Computed properties of AlB5N4As2 (Cm)

This crystal was derived from GaB5N4P2 (Cm; itself made from BN by substitution) by replacing Ga by Al, then replacing P by As.

Method
Structure relaxed by PBEsol in the program VASP. Relaxed separately: the machine-learned potential PET-OMAD-S.

Computing times, on virtual CPUs of a shared server
Method | k-points | Work | Runs | Total CPU time
PBEsol (VASP) | 11×11×11 | 4 cells of 12 atoms, relaxed | 35 | 9 h
PET-OMAD-S | n/a | 4 cells of 12 atoms, relaxed, some with phonons | 224 | 1.1 min
This crystal was computed as one of a series. A total includes any relaxation, mostly from another method's geometry, and further runs for band edges, spin states, other properties or references, whose cells and meshes can differ.

A machine-learned potential finds that this structure, once disturbed, distorts and gains at least 177 meV per atom. The density of states is a broadened average over interpolated bands, and can be 20% or more from the value at the Fermi level itself.

Structure
The crystal is monoclinic (Cm). Its primitive cell in extended XYZ format, in Å:
12
Lattice="0 -2.8044 0 -7.191 1.4022 0.5998 -1.8035 1.4022 -7.0369" pbc="T T T"
B -1.781 -1.402 -6.894
B -1.333 0 -3.388
B -3.361 -1.402 -2.713
B -5.292 0 -0.24
B -6.479 0 -3.323
N -6.525 0 0.401
N -2.688 0 -2.968
N -3.006 1.402 -6.251
N -7.842 0 -2.981
As -5.198 1.402 -3.9
As -4.01 -1.402 -0.665
Al -4.056 0 -5.899

Properties
Method | Formation energy (eV/atom) | Volume per atom (Å³) | Density of states within 0.4 eV of E_F (states/eV per atom)
PBEsol | −0.382 | 12.08 | 0.15
PET-OMAD-S | −0.403 | 12.03 | n/a

It has no band gap in PBEsol. The tight-binding model GFN1-xTB has no result, as it relaxes the crystal to another structure.

Stability
At 0 K, PET-OMAD-S finds it unstable against strain.